Computed properties of PtCoGe (P3m1)

The starting structure is that of Co2Ge (P6_3/mmc), with 1/2 of the Co replaced by Pt in one ordered arrangement.

How was it computed?
The geometry is from PBEsol (420 eV cutoff) under symmetry constraints. Single-point runs followed with the hybrid HSE06. Values from the machine-learned potential SevenNet-l3i5 and r2SCAN follow a separate relaxation.

Computing times, on virtual CPUs of a shared AMD EPYC server
Method | k-points | One run
PBEsol | 11×11×7 | 2.3 min on 1 CPU
r2SCAN | 11×11×7 | 94 s on 1 CPU
HSE06 | 10×10×7 | 2.9 min on 16 CPUs
HSE12s | 10×10×7 | 90 s on 16 CPUs
SevenNet-l3i5 | n/a | under 1 s on 1 CPU
PBEsol+DMFT (w2dynamics) | 10×10×6 | not given
One run is the wall time to compute the 6-atom cell from scratch, at fixed geometry with those k-points, plus any analysis of its bands, orbitals and charges, which differs between methods. DMFT's k-points and times are for primitive cells, which can have fewer atoms, and one run covers its bands and all the iterations of its loop.

HSE06 tends to make a metal's bands too wide and its moments too large, so a GGA is often nearer to measurement. The density of states is a broadened average over interpolated bands, and can be 20% or more from the value at the Fermi level itself. The spins were started parallel, and another order may lie lower.

What does the calculation predict?
Property | Method and value
Formation energy (eV/atom) | PBEsol gives −0.214, SevenNet-l3i5 gives −0.213
Spin moment per atom (μB) | PBEsol gives 0.04, HSE06 gives 0.50, r2SCAN gives 0.40
Volume per atom (Å³) | PBEsol gives 13.43, SevenNet-l3i5 gives 13.93
Bulk modulus (GPa) | PBEsol gives 165, SevenNet-l3i5 gives 168
Density of states at E_F (states/eV per atom) | PBEsol gives 0.72, HSE06 gives 0.28, r2SCAN gives 0.47
Shear modulus (GPa) | PBEsol gives 40, SevenNet-l3i5 gives 16
Debye temperature from elasticity (K) | PBEsol gives 245, SevenNet-l3i5 gives 157

It has no band gap in PBEsol, and the states at the Fermi level are mainly Co d. It has none in HSE06 or HSE12s either. Dynamical mean-field theory (PBEsol+DMFT in w2dynamics; U = 7.3 eV and J = 0.88 eV on Co d) describes the paramagnet at 600 K. Such results depend on U and J. The paramagnet is a Fermi liquid. It has a mass enhancement of 1.5 and no large unscreened d moment.

What is known of its stability?
At 0 K, PBEsol finds no imaginary vibration at the zone centre, though SevenNet-l3i5 finds a vibration that is very soft or unstable.

Where are the atoms?
The crystal is trigonal (P3m1). Its primitive cell in fractional coordinates:
a, b, c = 4.039, 4.039, 5.704 Å; α, β, γ = 90°, 90°, 120°
Co 0.3333 0.6667 0.4951
Co 0.6667 0.3333 0.7346
Ge 0.6667 0.3333 0.3364
Ge 0 0 0.7477
Pt 0 0 0.2251
Pt 0.3333 0.6667 0.9611